Computed properties of Ta3CaN (Cmcm)

Ta3CaN was derived from Ta3ZnN (Cmcm) by replacing Zn by Ca.

Structure relaxed by r2SCAN in our DFT code. Also run on that structure: the hybrid HSE06 (our DFT code). Relaxed separately: PBEsol (our DFT code) and the machine-learned potential MACE-MPA-0.

Computing times, on virtual CPUs of a shared AMD EPYC server
Method | k-points | One run
r2SCAN (our DFT code) | 10×10×4 | 1.7 min on 1 CPU
r2SCAN (VASP) | 10×10×4 | not given
PBEsol (our DFT code) | 10×10×4 | 75 s on 1 CPU
r2SCAN+SOC (our DFT code) | 10×10×4 | 84 s on 4 CPUs
HSE06 (our DFT code) | 10×10×4 | 45 s on 12 CPUs
MACE-MPA-0 | n/a | under 1 s on 1 CPU
One run is the wall time to compute the 10-atom cell from scratch, at fixed geometry with those k-points, plus any analysis of its bands, orbitals and charges, which differs between methods.

HSE06 tends to make a metal's bands too wide and its moments too large, so a GGA is often nearer to measurement. The density of states is a broadened average over interpolated bands, and can be 20% or more from the value at the Fermi level itself.

Property | Method and value
Formation energy (eV/atom) | r2SCAN gives −0.132, PBEsol gives −0.156, MACE-MPA-0 gives −0.045
Volume per atom (Å³) | r2SCAN gives 17.08, PBEsol gives 16.63, MACE-MPA-0 gives 16.86
Bulk modulus (GPa) | PBEsol gives 127, MACE-MPA-0 gives 129
Density of states at E_F (states/eV per atom) | r2SCAN gives 0.53, HSE06 gives 0.41, PBEsol gives 0.57
Shear modulus (GPa) | PBEsol gives 69, MACE-MPA-0 gives 37
Debye temperature from elasticity (K) | PBEsol gives 313, MACE-MPA-0 gives 233

It has no band gap in r2SCAN, and the states at the Fermi level are mainly Ta d. It has none in HSE06 either.

At 0 K, PBEsol finds no imaginary vibration at the zone centre, though MACE-MPA-0 finds a vibration that is very soft or unstable.

The crystal is orthorhombic (Cmcm). Its primitive cell in POSCAR format:
Ta3CaN
1.0
1.4833 -6.0054 0
1.4833 6.0054 0
0 0 9.5884
N Ca Ta
2 2 6
Direct
0 0 0
0 0 0.5
0.2507 0.7493 0.25
0.7493 0.2507 0.75
0.9975 0.0025 0.25
0.0025 0.9975 0.75
0.6214 0.3786 0.0009
0.3786 0.6214 0.9991
0.3786 0.6214 0.5009
0.6214 0.3786 0.4991